Relaxed structures: Zn2TiO4

In Zn2TiO4, one Zn atom in 8 (4-fold site) was replaced by Li or Ga. All runs used one cell of 28 atoms, in which the atoms and the lattice relaxed.

Li substituting for Zn (4-fold site) in Zn2TiO4 (Imma), 1 in 8, spin-polarized, relaxed in r2SCAN (VASP):
28
Lattice="-5.8667 0 0 0 -5.9303 0 0 0 8.696" pbc="T T T"
Ti 0 -5.891 0.037
O -4.579 -4.448 0.013
O -1.287 -4.448 0.013
Ti 0 -3.005 0.037
Li -2.933 -4.448 1.183
O 0 -2.878 1.974
O 0 -0.087 1.974
Zn -4.38 -1.483 2.129
Zn -1.487 -1.483 2.129
O -2.933 -2.878 2.416
O -2.933 -0.087 2.416
Zn 0 -4.448 3.154
O -4.258 -4.448 4.338
O -1.609 -4.448 4.338
Ti -2.933 -2.966 4.27
Ti -2.933 0 4.27
O -4.252 -1.483 4.404
O -1.614 -1.483 4.404
Zn 0 -1.483 5.559
O -2.933 -5.822 6.345
O -2.933 -3.073 6.345
Zn -4.389 -4.448 6.533
Zn -1.478 -4.448 6.533
O 0 -5.824 6.703
O 0 -3.071 6.703
Zn -2.933 -1.483 7.499
O -4.547 -1.483 8.664
O -1.32 -1.483 8.664

Li substituting for Zn (4-fold site) in Zn2TiO4 (Imma), 1 in 8, spin-polarized, relaxed in PBEsol (VASP) (doubtful):
28
Lattice="-5.862 0 0 0 -5.9029 0 0 0 8.6913" pbc="T T T"
Ti 0 -5.862 0.036
O -4.579 -4.427 0.016
O -1.283 -4.427 0.016
Ti 0 -2.992 0.036
Li -2.931 -4.427 1.175
O 0 -2.869 1.974
O 0 -0.082 1.974
Zn -4.379 -1.476 2.126
Zn -1.483 -1.476 2.126
O -2.931 -2.867 2.414
O -2.931 -0.085 2.414
Zn 0 -4.427 3.164
O -4.252 -4.427 4.333
O -1.61 -4.427 4.333
Ti -2.931 -2.95 4.265
Ti -2.931 -0.002 4.265
O -4.247 -1.476 4.408
O -1.615 -1.476 4.408
Zn 0 -1.476 5.555
O -2.931 -5.798 6.34
O -2.931 -3.056 6.34
Zn -4.387 -4.427 6.526
Zn -1.475 -4.427 6.526
O 0 -5.8 6.702
O 0 -3.054 6.702
Zn -2.931 -1.476 7.501
O -4.544 -1.476 8.656
O -1.318 -1.476 8.656

Ga substituting for Zn (4-fold site) in Zn2TiO4 (Imma), 1 in 8, spin-polarized, relaxed in r2SCAN (VASP):
28
Lattice="-5.9446 0 0 0 -5.9324 0 0 0 8.5743" pbc="T T T"
Ti 0 -2.937 0.018
Ti 0 -0.029 0.018
O -4.514 -4.449 0.073
O -1.43 -4.449 0.073
Ga -2.972 -4.449 1.167
O 0 -2.893 1.955
O 0 -0.073 1.955
Zn -4.463 -1.483 2.135
Zn -1.482 -1.483 2.135
O -2.972 -2.935 2.267
O -2.972 -0.031 2.267
Zn 0 -4.449 3.14
Ti -2.972 -5.926 4.318
O -4.306 -4.449 4.254
O -1.638 -4.449 4.254
Ti -2.972 -2.972 4.318
O -4.307 -1.483 4.273
O -1.637 -1.483 4.273
Zn 0 -1.483 5.442
O -2.972 -5.856 6.22
O -2.972 -3.042 6.22
Zn -4.47 -4.449 6.454
Zn -1.475 -4.449 6.454
O 0 -5.848 6.637
O 0 -3.051 6.637
Zn -2.972 -1.483 7.418
O -4.583 -1.483 8.545
O -1.361 -1.483 8.545

Ga substituting for Zn (4-fold site) in Zn2TiO4 (Imma), 1 in 8, spin-polarized, relaxed in PBEsol (VASP):
28
Lattice="-5.9301 0 0 0 -5.8975 0 0 0 8.5866" pbc="T T T"
Ti 0 -2.918 0.017
Ti 0 -0.03 0.017
O -4.514 -4.423 0.079
O -1.416 -4.423 0.079
Ga -2.965 -4.423 1.172
O 0 -2.875 1.949
O 0 -0.074 1.949
Zn -4.452 -1.474 2.154
Zn -1.478 -1.474 2.154
O -2.965 -2.914 2.273
O -2.965 -0.035 2.273
Zn 0 -4.423 3.139
O -4.3 -4.423 4.249
O -1.63 -4.423 4.249
Ti -2.965 -5.891 4.325
Ti -2.965 -2.955 4.325
O -4.303 -1.474 4.29
O -1.628 -1.474 4.29
Zn 0 -1.474 5.454
O -2.965 -5.821 6.228
O -2.965 -3.025 6.228
Zn -4.459 -4.423 6.451
Zn -1.472 -4.423 6.451
O 0 -5.813 6.654
O 0 -3.033 6.654
Zn -2.965 -1.474 7.423
O -4.578 -1.474 8.548
O -1.352 -1.474 8.548
